Relaxed structures: TiAu

One point defect at a time was put into TiAu: Au-on-Ti antisite; H interstitial. The perfect cell has 32 atoms. Its lattice was held, and the atoms relaxed.

A neutral Au-on-Ti antisite in TiAu (P4/mmm), 32-atom cell, relaxed in r2SCAN (VASP):
{"group": "I4/mmm", "cell": {"a": 8.197, "c": 15.921}, "sites": [["Au", "2a", 0, 0, 0], ["Au", "16n", 0, 0.2488, 0.377], ["Au", "16n", 0, 0.2532, 0.1289], ["Ti", "2b", 0, 0, 0.5], ["Ti", "4c", 0, 0.5, 0], ["Ti", "4d", 0, 0.5, 0.25], ["Ti", "4e", 0, 0, 0.2518], ["Ti", "8f", 0.25, 0.25, 0.25], ["Ti", "8h", 0.2482, 0.2482, 0]]}

A neutral Au-on-Ti antisite in TiAu (P4/mmm), 32-atom cell, relaxed in PBEsol (VASP):
{"group": "I4/mmm", "cell": {"a": 8.104, "c": 15.84}, "sites": [["Au", "2a", 0, 0, 0], ["Au", "16n", 0, 0.2494, 0.377], ["Au", "16n", 0, 0.2523, 0.1288], ["Ti", "2b", 0, 0, 0.5], ["Ti", "4c", 0, 0.5, 0], ["Ti", "4d", 0, 0.5, 0.25], ["Ti", "4e", 0, 0, 0.2519], ["Ti", "8f", 0.25, 0.25, 0.25], ["Ti", "8h", 0.2496, 0.2496, 0]]}

A neutral H interstitial in TiAu (P4/mmm), 32-atom cell, relaxed in r2SCAN (VASP):
{"group": "I4/mmm", "cell": {"a": 8.197, "c": 15.921}, "sites": [["Au", "4e", 0, 0, 0.1348], ["Au", "4e", 0, 0, 0.377], ["Au", "8g", 0, 0.5, 0.125], ["Au", "16m", 0.2499, 0.2499, 0.3754], ["H", "2a", 0, 0, 0], ["Ti", "8i", 0, 0.2495, 0], ["Ti", "8j", 0, 0.252, 0.5], ["Ti", "16n", 0, 0.2516, 0.2511]]}

A neutral H interstitial in TiAu (P4/mmm), 32-atom cell, relaxed in PBEsol (VASP):
{"group": "I4/mmm", "cell": {"a": 8.104, "c": 15.84}, "sites": [["Au", "4e", 0, 0, 0.1334], ["Au", "4e", 0, 0, 0.3762], ["Au", "8g", 0, 0.5, 0.1251], ["Au", "16m", 0.25, 0.25, 0.1245], ["H", "2a", 0, 0, 0], ["Ti", "8i", 0, 0.2509, 0], ["Ti", "8j", 0, 0.2508, 0.5], ["Ti", "16n", 0, 0.2512, 0.2509]]}
